Relaxed structures: ScF3

In ScF3, one F atom in 24 was replaced by H, Cl or Br. All runs used one cell of 32 atoms, in which the atoms and the lattice relaxed.

ScF3 (Pm-3m), relaxed in HSE06 (our DFT code):
{"group": "Pm-3m", "cell": {"a": 4.034}, "sites": [["F", "3d", 0, 0, 0.5], ["Sc", "1a", 0, 0, 0]]}

ScF3 (Pm-3m), relaxed in r2SCAN+SOC (our DFT code):
{"group": "Pm-3m", "cell": {"a": 4.03}, "sites": [["F", "3d", 0, 0, 0.5], ["Sc", "1a", 0, 0, 0]]}

ScF3 (Pm-3m), relaxed in vdW-DF2 (SIESTA):
{"group": "Pm-3m", "cell": {"a": 4.096}, "sites": [["F", "3d", 0, 0, 0.5], ["Sc", "1a", 0, 0, 0]]}

H substituting for F in ScF3 (Pm-3m), 1 in 24, relaxed in HSE06 (our DFT code):
{"group": "P4/mmm", "cell": {"a": 8.065, "c": 8.047}, "sites": [["F", "1b", 0, 0, 0.5], ["F", "1c", 0.5, 0.5, 0], ["F", "1d", 0.5, 0.5, 0.5], ["F", "2e", 0, 0.5, 0.5], ["F", "2f", 0, 0.5, 0], ["F", "8s", 0, 0.2496, 0.2459], ["F", "8t", 0.25, 0.5, 0.2505], ["H", "1a", 0, 0, 0], ["Sc", "2g", 0, 0, 0.2469], ["Sc", "2h", 0.5, 0.5, 0.2501], ["Sc", "4i", 0, 0.5, 0.2496]]}

H substituting for F in ScF3 (Pm-3m), 1 in 24, relaxed in PBEsol (our DFT code):
{"group": "P4/mmm", "cell": {"a": 8.036, "c": 8.021}, "sites": [["F", "1b", 0, 0, 0.5], ["F", "1c", 0.5, 0.5, 0], ["F", "1d", 0.5, 0.5, 0.5], ["F", "2e", 0, 0.5, 0.5], ["F", "2f", 0, 0.5, 0], ["F", "8s", 0, 0.2495, 0.2452], ["F", "8t", 0.25, 0.5, 0.2506], ["H", "1a", 0, 0, 0], ["Sc", "2g", 0, 0, 0.247], ["Sc", "2h", 0.5, 0.5, 0.2501], ["Sc", "4i", 0, 0.5, 0.2495]]}

H substituting for F in ScF3 (Pm-3m), 1 in 24, relaxed in r2SCAN (our DFT code):
{"group": "P4/mmm", "cell": {"a": 8.058, "c": 8.039}, "sites": [["F", "1b", 0, 0, 0.5], ["F", "1c", 0.5, 0.5, 0], ["F", "1d", 0.5, 0.5, 0.5], ["F", "2e", 0, 0.5, 0.5], ["F", "2f", 0, 0.5, 0], ["F", "8s", 0, 0.2496, 0.2461], ["F", "8t", 0.25, 0.5, 0.2505], ["H", "1a", 0, 0, 0], ["Sc", "2g", 0, 0, 0.2467], ["Sc", "2h", 0.5, 0.5, 0.2501], ["Sc", "4i", 0, 0.5, 0.2496]]}

H substituting for F in ScF3 (Pm-3m), 1 in 24, relaxed in r2SCAN+SOC (our DFT code):
{"group": "P4/mmm", "cell": {"a": 8.058, "c": 8.039}, "sites": [["F", "1b", 0, 0, 0.5], ["F", "1c", 0.5, 0.5, 0], ["F", "1d", 0.5, 0.5, 0.5], ["F", "2e", 0, 0.5, 0.5], ["F", "2f", 0, 0.5, 0], ["F", "8s", 0, 0.2496, 0.2461], ["F", "8t", 0.25, 0.5, 0.2505], ["H", "1a", 0, 0, 0], ["Sc", "2g", 0, 0, 0.2467], ["Sc", "2h", 0.5, 0.5, 0.2501], ["Sc", "4i", 0, 0.5, 0.2496]]}

H substituting for F in ScF3 (Pm-3m), 1 in 24, relaxed in vdW-DF2 (SIESTA):
{"group": "P4/mmm", "cell": {"a": 8.189, "c": 8.162}, "sites": [["F", "1b", 0, 0, 0.5], ["F", "1c", 0.5, 0.5, 0], ["F", "1d", 0.5, 0.5, 0.5], ["F", "2e", 0, 0.5, 0.5], ["F", "2f", 0, 0.5, 0], ["F", "8s", 0, 0.2496, 0.2445], ["F", "8t", 0.25, 0.5, 0.2507], ["H", "1a", 0, 0, 0], ["Sc", "2g", 0, 0, 0.2453], ["Sc", "2h", 0.5, 0.5, 0.2501], ["Sc", "4i", 0, 0.5, 0.2496]]}

Cl substituting for F in ScF3 (Pm-3m), 1 in 24, relaxed in HSE06 (our DFT code):
{"group": "Amm2", "cell": {"a": 8.11, "b": 11.442, "c": 11.209}, "sites": [["Cl", "2b", 0.5, 0, 0.1021], ["F", "2a", 0, 0, 0.4859], ["F", "2a", 0, 0, 0.9532], ["F", "2b", 0.5, 0, 0.4984], ["F", "4d", 0, 0.2299, 0.7696], ["F", "4e", 0.5, 0.2465, 0.23], ["F", "8f", 0.1937, 0.1315, 0.1188], ["F", "8f", 0.2438, 0.123, 0.62], ["F", "8f", 0.2566, 0.1254, 0.3676], ["F", "8f", 0.281, 0.1232, 0.8748], ["Sc", "4c", 0.2345, 0, 0.9992], ["Sc", "4c", 0.2501, 0, 0.4926], ["Sc", "8f", 0.2483, 0.247, 0.7456]]}

Cl substituting for F in ScF3 (Pm-3m), 1 in 24, relaxed in PBEsol (our DFT code):
{"group": "Amm2", "cell": {"a": 8.063, "b": 11.406, "c": 11.157}, "sites": [["Cl", "2b", 0.5, 0, 0.1044], ["F", "2a", 0, 0, 0.4839], ["F", "2a", 0, 0, 0.9528], ["F", "2b", 0.5, 0, 0.4998], ["F", "4d", 0, 0.2296, 0.7714], ["F", "4e", 0.5, 0.2466, 0.2281], ["F", "8f", 0.1926, 0.1318, 0.1187], ["F", "8f", 0.2419, 0.1229, 0.6199], ["F", "8f", 0.2583, 0.1254, 0.3673], ["F", "8f", 0.283, 0.1232, 0.875], ["Sc", "4c", 0.2355, 0, 0.9994], ["Sc", "4c", 0.2501, 0, 0.4923], ["Sc", "8f", 0.2483, 0.2469, 0.7455]]}

Cl substituting for F in ScF3 (Pm-3m), 1 in 24, relaxed in r2SCAN (our DFT code):
{"group": "Amm2", "cell": {"a": 7.996, "b": 11.463, "c": 11.02}, "sites": [["Cl", "2b", 0.5, 0, 0.1142], ["F", "2a", 0, 0, 0.4611], ["F", "2a", 0, 0, 0.9455], ["F", "2b", 0.5, 0, 0.5203], ["F", "4d", 0, 0.2362, 0.7851], ["F", "4e", 0.5, 0.2448, 0.7146], ["F", "8f", 0.1863, 0.132, 0.1188], ["F", "8f", 0.2194, 0.1223, 0.6197], ["F", "8f", 0.2796, 0.1257, 0.3669], ["F", "8f", 0.2902, 0.1228, 0.8754], ["Sc", "4c", 0.2357, 0, 0.0003], ["Sc", "4c", 0.25, 0, 0.4916], ["Sc", "8f", 0.2483, 0.2463, 0.7455]]}

Cl substituting for F in ScF3 (Pm-3m), 1 in 24, relaxed in r2SCAN+SOC (our DFT code):
{"group": "Amm2", "cell": {"a": 8.007, "b": 11.462, "c": 11.038}, "sites": [["Cl", "2b", 0.5, 0, 0.1137], ["F", "2a", 0, 0, 0.4625], ["F", "2a", 0, 0, 0.9458], ["F", "2b", 0.5, 0, 0.5188], ["F", "4d", 0, 0.2354, 0.7843], ["F", "4e", 0.5, 0.2452, 0.7156], ["F", "8f", 0.1864, 0.132, 0.1188], ["F", "8f", 0.221, 0.1223, 0.6197], ["F", "8f", 0.2782, 0.1256, 0.3666], ["F", "8f", 0.2897, 0.1228, 0.8756], ["Sc", "4c", 0.2356, 0, 0.0005], ["Sc", "4c", 0.25, 0, 0.4915], ["Sc", "8f", 0.2482, 0.2462, 0.7455]]}

Cl substituting for F in ScF3 (Pm-3m), 1 in 24, relaxed in vdW-DF2 (SIESTA):
{"group": "Amm2", "cell": {"a": 7.967, "b": 11.713, "c": 10.891}, "sites": [["Cl", "2b", 0.5, 0, 0.1238], ["F", "2a", 0, 0, 0.4381], ["F", "2a", 0, 0, 0.9318], ["F", "2b", 0.5, 0, 0.5419], ["F", "4d", 0, 0.2415, 0.803], ["F", "4e", 0.5, 0.2407, 0.6957], ["F", "8f", 0.1783, 0.1316, 0.1188], ["F", "8f", 0.1961, 0.1218, 0.6204], ["F", "8f", 0.3, 0.127, 0.3685], ["F", "8f", 0.3053, 0.1225, 0.8751], ["Sc", "4c", 0.2371, 0, 0.9995], ["Sc", "4c", 0.2494, 0, 0.4919], ["Sc", "8f", 0.2484, 0.246, 0.7457]]}

Br substituting for F in ScF3 (Pm-3m), 1 in 24, relaxed in HSE06 (our DFT code):
{"group": "Amm2", "cell": {"a": 8.124, "b": 11.482, "c": 11.149}, "sites": [["Br", "2b", 0.5, 0, 0.1283], ["F", "2a", 0, 0, 0.483], ["F", "2a", 0, 0, 0.9531], ["F", "2b", 0.5, 0, 0.499], ["F", "4d", 0, 0.2276, 0.7733], ["F", "4e", 0.5, 0.2466, 0.7318], ["F", "8f", 0.188, 0.1342, 0.1195], ["F", "8f", 0.2413, 0.1219, 0.6205], ["F", "8f", 0.258, 0.1263, 0.3677], ["F", "8f", 0.2815, 0.1221, 0.8777], ["Sc", "4c", 0.2321, 0, 0.0026], ["Sc", "4c", 0.25, 0, 0.492], ["Sc", "8f", 0.2477, 0.2449, 0.747]]}

Br substituting for F in ScF3 (Pm-3m), 1 in 24, relaxed in PBEsol (our DFT code):
{"group": "Amm2", "cell": {"a": 8.064, "b": 11.451, "c": 11.081}, "sites": [["Br", "2b", 0.5, 0, 0.133], ["F", "2a", 0, 0, 0.4774], ["F", "2a", 0, 0, 0.9531], ["F", "2b", 0.5, 0, 0.5025], ["F", "4d", 0, 0.2278, 0.7767], ["F", "4e", 0.5, 0.2449, 0.728], ["F", "8f", 0.1867, 0.1348, 0.1194], ["F", "8f", 0.2364, 0.1214, 0.6204], ["F", "8f", 0.2625, 0.1265, 0.3673], ["F", "8f", 0.2845, 0.1219, 0.878], ["Sc", "4c", 0.2337, 0, 0.0033], ["Sc", "4c", 0.25, 0, 0.4913], ["Sc", "8f", 0.2478, 0.2444, 0.7468]]}

Br substituting for F in ScF3 (Pm-3m), 1 in 24, relaxed in r2SCAN (our DFT code):
{"group": "Amm2", "cell": {"a": 8.052, "b": 11.492, "c": 11.038}, "sites": [["Br", "2b", 0.5, 0, 0.1359], ["F", "2a", 0, 0, 0.4675], ["F", "2a", 0, 0, 0.9486], ["F", "2b", 0.5, 0, 0.5114], ["F", "4d", 0, 0.2307, 0.7829], ["F", "4e", 0.5, 0.2411, 0.722], ["F", "8f", 0.1834, 0.1347, 0.1195], ["F", "8f", 0.2262, 0.1212, 0.6204], ["F", "8f", 0.2714, 0.1268, 0.3673], ["F", "8f", 0.2875, 0.1219, 0.8783], ["Sc", "4c", 0.2329, 0, 0.0035], ["Sc", "4c", 0.2498, 0, 0.4911], ["Sc", "8f", 0.2477, 0.2443, 0.7469]]}

Br substituting for F in ScF3 (Pm-3m), 1 in 24, relaxed in r2SCAN+SOC (our DFT code):
{"group": "Amm2", "cell": {"a": 8.035, "b": 11.494, "c": 11.009}, "sites": [["Br", "2b", 0.5, 0, 0.1368], ["F", "2a", 0, 0, 0.4641], ["F", "2a", 0, 0, 0.947], ["F", "2b", 0.5, 0, 0.5148], ["F", "4d", 0, 0.232, 0.7849], ["F", "4e", 0.5, 0.2401, 0.7199], ["F", "8f", 0.1825, 0.1346, 0.1194], ["F", "8f", 0.2226, 0.1211, 0.6206], ["F", "8f", 0.2746, 0.1269, 0.3676], ["F", "8f", 0.2886, 0.1219, 0.8782], ["Sc", "4c", 0.233, 0, 0.0034], ["Sc", "4c", 0.2497, 0, 0.4913], ["Sc", "8f", 0.2476, 0.2443, 0.7468]]}

Br substituting for F in ScF3 (Pm-3m), 1 in 24, relaxed in vdW-DF2 (SIESTA):
{"group": "Amm2", "cell": {"a": 8.032, "b": 11.732, "c": 10.932}, "sites": [["Br", "2b", 0.5, 0, 0.1416], ["F", "2a", 0, 0, 0.4421], ["F", "2a", 0, 0, 0.9336], ["F", "2b", 0.5, 0, 0.5359], ["F", "4d", 0, 0.2383, 0.8016], ["F", "4e", 0.5, 0.2369, 0.702], ["F", "8f", 0.1762, 0.1339, 0.1194], ["F", "8f", 0.1993, 0.1206, 0.6218], ["F", "8f", 0.2938, 0.1283, 0.3701], ["F", "8f", 0.3023, 0.1218, 0.8775], ["Sc", "4c", 0.2338, 0, 0.0017], ["Sc", "4c", 0.2488, 0, 0.4924], ["Sc", "8f", 0.2476, 0.2444, 0.7471]]}
